Trigonal Sn3Si3C2 from first principles

Sn3Si3C2 was modelled from Ge3Si3C2 (P3m1; itself made from Ge by substitution) by replacing Ge by Sn.

The geometry is from PBEsol (VASP, 520 eV cutoff) under symmetry constraints. Values from the machine-learned potential PET-OMat-S follow a separate relaxation.

Computing times, on virtual CPUs of a shared server
Method | k-points | One run
PBEsol (VASP) | 12×12×3 | not given
MS2 (GPAW) | 12×12×3 | 6.3 min on 2 CPUs
PET-OMat-S | n/a | under 1 s on 1 CPU
One run is the wall time to compute the 8-atom cell from scratch, at fixed geometry with those k-points, plus any analysis of its bands, orbitals and charges, which differs between methods.

The cell's proportions changed by 46% as it relaxed. A machine-learned potential finds that this structure, once disturbed, distorts and gains at least 75 meV per atom. The density of states is a broadened average over interpolated bands, and can be 20% or more from the value at the Fermi level itself. The formation energy's elemental references include diamond-cubic C.

The crystal is trigonal (P3m1). Its primitive cell in extended XYZ format, in Å:
8
Lattice="3.1127 0 0 -1.5563 2.6956 0 0 0 16.6945" pbc="T T T"
C 0 0 6.42
C 0 0 15.09
Si 0 1.797 5.886
Si 1.556 0.899 14.596
Si 0 1.797 3.455
Sn 0 0 8.728
Sn 0 0 0.762
Sn 1.556 0.899 11.84

Property | Method and value
Formation energy (eV/atom) | PBEsol gives 0.224, PET-OMat-S gives 0.260
Volume per atom (Å³) | PBEsol gives 17.51, PET-OMat-S gives 18.35
Density of states at E_F (states/eV per atom) | PBEsol gives 0.35

It has no band gap in PBEsol, and the states at the Fermi level are mainly Sn p and Si p.

At 0 K, PET-OMat-S finds it unstable, with imaginary vibration at the zone centre (down to 29i cm⁻¹). In PBEsol it is unstable against its elements.